Computed properties of C5H9Br4Hg2NO2 (P1)

C5H9Br4Hg2NO2 was derived from C5H9Cl4Hg2NO2 (P1) by replacing Cl by Br. The last HSE06+D3 run on this cell left a force of 0.08 eV/Å, so it isn't at rest in the electronic state that this run found.

How was it computed?
We optimised the atoms and lattice with plane-wave HSE06+D3 in VASP. For comparison we relaxed it with r2SCAN+D3(BJ) (our DFT code).

Computing times, on virtual CPUs of a shared AMD EPYC server
Method | k-points | One run
HSE06+D3 (VASP) | 3×2×2 | not given
r2SCAN+D3(BJ) (our DFT code) | 3×2×2 | 2.9 min on 2 CPUs
r2SCAN+rVV10 (VASP) | 3×2×2 | not given
Hartree-Fock (our DFT code) | 2×1×1 | 2.5 min on 2 CPUs
One run is the wall time to compute the 46-atom cell from scratch, at fixed geometry with those k-points, plus any analysis of its bands, orbitals and charges, which differs between methods. Semilocal runs correct the energies, forces and stresses of HSE06+D3 (VASP) for a coarse k-mesh, and a single run's time leaves them out.

Spin-orbit coupling is left out of the properties listed below, though the crystal holds Hg. The formation energy's elemental references include the Br2 molecule and diamond-cubic C. HSE06+D3 (VASP): In tests on layered crystals, this functional mostly had a layer's own lattice within 1%, but put the layers 2 to 3% too far apart. The HSE06+D3 k-mesh is coarse, which can put its gap about 0.05 eV off.

Where are the atoms?
The crystal is triclinic (P1). Its primitive cell in extended XYZ format, in Å:
46
Lattice="7.5182 -0.0508 -0.026 -1.3151 9.8012 -0.0755 -3.2188 -4.0026 9.5121" pbc="T T T"
H -1.836 0.812 6.747
H 3.389 1.186 4.832
H 5.078 1.607 4.613
H 4.046 -0.5 3.238
H 5.662 -0.641 3.939
H 3.174 7.253 4.89
H 3.03 -1.556 5.216
H 0.786 5.987 0.18
H 0.547 3.411 2.968
H -0.975 4.263 3.318
H 1.302 5.398 4.198
H 0.187 6.436 3.298
H 2.693 5.04 2.259
H 2.18 6.685 1.933
H 4.047 -1.329 7.245
H -1.934 -1.378 6.64
H -0.991 5.172 1.207
H -0.359 3.671 0.865
C 3.653 1.002 7.381
C 4.685 0.442 6.411
C 4.41 0.816 4.944
C 4.606 -0.486 4.173
C 4.119 -1.54 5.144
C 1.827 4.119 0.047
C 1.061 5.166 0.844
C -0.004 4.344 2.837
C 0.821 5.547 3.232
C 1.82 5.669 2.083
N 4.642 -1.051 6.455
N -0.192 4.548 1.37
O 3.617 2.257 7.502
O 2.907 0.2 7.987
O -0.281 0.484 9.086
O -1.893 -1.021 9.429
Br -1.609 4.735 9.21
Br 4.233 4.559 4.597
Br 0.204 2.702 6.21
Br 5.158 7.062 1.292
Br 4.916 2.078 1.406
Br 0.308 -2.078 6.226
Br 2.29 5.901 7.904
Br 0.934 0.536 3.097
Hg -2.423 4.353 6.902
Hg 1.222 2.631 8.464
Hg 0.865 -1.665 8.601
Hg 0.156 0.374 0.798

What does the calculation predict?
Property | Method and value
Band gap (eV) | HSE06+D3 gives 4.13, r2SCAN+D3(BJ) gives 3.21
Formation energy (eV/atom) | r2SCAN+D3(BJ) gives −0.503
Volume per atom (Å³) | HSE06+D3 gives 15.15, r2SCAN+D3(BJ) gives 14.55
Harmonic-mean electron mass (m_e) | HSE06+D3 gives 0.806, r2SCAN+D3(BJ) gives 0.866

In HSE06+D3 the gap is indirect; the conduction edge is mainly Hg s and Br p. Hartree-Fock typically makes a semiconductor's gap 5.9 eV too wide. Hartree-Fock in our DFT code disagrees on the band gap, giving 11.07 eV.

What is known of its stability?
At 0 K, rVV10 in our DFT code finds no imaginary vibration at the zone centre.